Trigonal Co4SbAs3S4 from first principles

This crystal was derived from CoSbS (P213) by replacing 75% of the Sb by As in an ordered pattern.

PBEsol: plane-wave DFT (VASP), gave the structure
HSE06: hybrid DFT (VASP), at the PBEsol geometry
PET-OMat-S+D3(BJ): machine-learned potential, relaxed for itself

Computing times, on virtual CPUs of a shared server
Method | k-points | One run
PBEsol (VASP) | 4×4×4 | not given
MS2 (GPAW) | 4×4×4 | 5.3 min on 4 CPUs
HSE06 (VASP) | 3×3×3 | not given
PET-OMat-S+D3(BJ) | n/a | under 1 s on 1 CPU
One run is the wall time to compute the 12-atom cell from scratch, at fixed geometry with those k-points, plus any analysis of its bands, orbitals and charges, which differs between methods.

The properties listed below are for a state with no moment on Co. The formation energy's elemental references include the S8 molecule.

Band gap (eV): PBEsol gives 0.64, HSE06 gives 1.52
Formation energy (eV/atom): PBEsol gives −0.524, PET-OMat-S+D3(BJ) gives −0.545
Volume per atom (Å³): PBEsol gives 14.39, PET-OMat-S+D3(BJ) gives 14.51
Bulk modulus (GPa): PET-OMat-S+D3(BJ) gives 144
Harmonic-mean electron mass (m_e): PBEsol gives 3.440

In PBEsol the gap is indirect; the valence edge is mainly Co d and S p; the conduction edge is mainly Co d.

At 0 K, PET-OMat-S+D3(BJ) finds no imaginary vibration at the zone centre. Its PBEsol energy of mixing from CoSbS and CoAsS in the P213 structure is +21 meV/atom.

data_Co4SbAs3S4
_symmetry_space_group_name_H-M 'R3'
_symmetry_Int_Tables_number 146
_cell_length_a 7.912
_cell_length_b 7.912
_cell_length_c 9.554
_cell_angle_alpha 90
_cell_angle_beta 90
_cell_angle_gamma 120
loop_
_atom_site_label
_atom_site_fract_x
_atom_site_fract_y
_atom_site_fract_z
S1 0.2572 0.2483 0.126
S2 0 0 0.6278
Co1 0.1833 0.3492 0.329
Co2 0 0 0.0098
As1 0.4159 0.0851 0.2083
Sb1 0 0 0.3723